Computed properties of Ti2SnPtSe8 (P2/m)

Ti2SnPtSe8 was derived from Hf2SnPtSe8 (P2/m; itself made from PtSe2 by substitution) by replacing Hf by Ti.

Structure relaxed by r2SCAN+D3(BJ) in our DFT code. Relaxed separately: the hybrid HSE06+D3(BJ) (our DFT code) and rVV10 (our DFT code).

Computing times, on virtual CPUs of a shared AMD EPYC server
Method | k-points | One run
r2SCAN+D3(BJ) (our DFT code) | 5×8×3 | 2.4 min on 1 CPU
rVV10 (our DFT code) | 5×8×3 | 86 s on 1 CPU
r2SCAN (VASP) | 5×8×3 | not given
HSE06+D3(BJ) (our DFT code) | 5×8×3 | 2.6 min on 8 CPUs
One run is the wall time to compute the 12-atom cell from scratch, at fixed geometry with those k-points, plus any analysis of its bands, orbitals and charges, which differs between methods.

A machine-learned potential finds that this structure, once disturbed, distorts and gains at least 11 meV per atom. HSE06+D3(BJ) (our DFT code): In tests on layered crystals, this functional made a layer's own lattice about 1% too small, and put the layers about 3% too close. HSE06+D3(BJ) tends to make a metal's bands too wide and its moments too large, so a GGA is often nearer to measurement. The density of states is a broadened average over interpolated bands, and can be 20% or more from the value at the Fermi level itself.

data_Ti2SnPtSe8
_symmetry_space_group_name_H-M 'P2/m'
_symmetry_Int_Tables_number 10
_cell_length_a 6.384
_cell_length_b 3.661
_cell_length_c 11.793
_cell_angle_alpha 90
_cell_angle_beta 90.39
_cell_angle_gamma 90
loop_
_atom_site_label
_atom_site_fract_x
_atom_site_fract_y
_atom_site_fract_z
Se1 0.1616 0.5 0.6189
Se2 0.6831 0 0.1337
Se3 0.1541 0.5 0.1283
Se4 0.3275 0 0.3774
Sn1 0.5 0.5 0
Ti1 0 0 0
Ti2 0.5 0.5 0.5
Pt1 0 0 0.5

At 0 K, r2SCAN+D3(BJ) finds it unstable, with imaginary vibration at the zone centre (down to 125i cm⁻¹).

Property | r2SCAN+D3(BJ) | HSE06+D3(BJ) | rVV10
Formation energy (eV/atom) | −0.791 | −0.781 | −0.634
Volume per atom (Å³) | 22.97 | 21.51 | 23.76
Bulk modulus (GPa) | n/a | n/a | 40
Density of states within 0.4 eV of E_F (states/eV per atom) | 0.26 | 0.13 | 0.41
Shear modulus (GPa) | n/a | n/a | 17

It has no band gap in r2SCAN+D3(BJ), and the states at the Fermi level are mainly Se p. It has none in HSE06+D3(BJ) either. Local-orbital vdW-DF in the program SIESTA disagrees on the volume per atom, giving 25.86 Å³.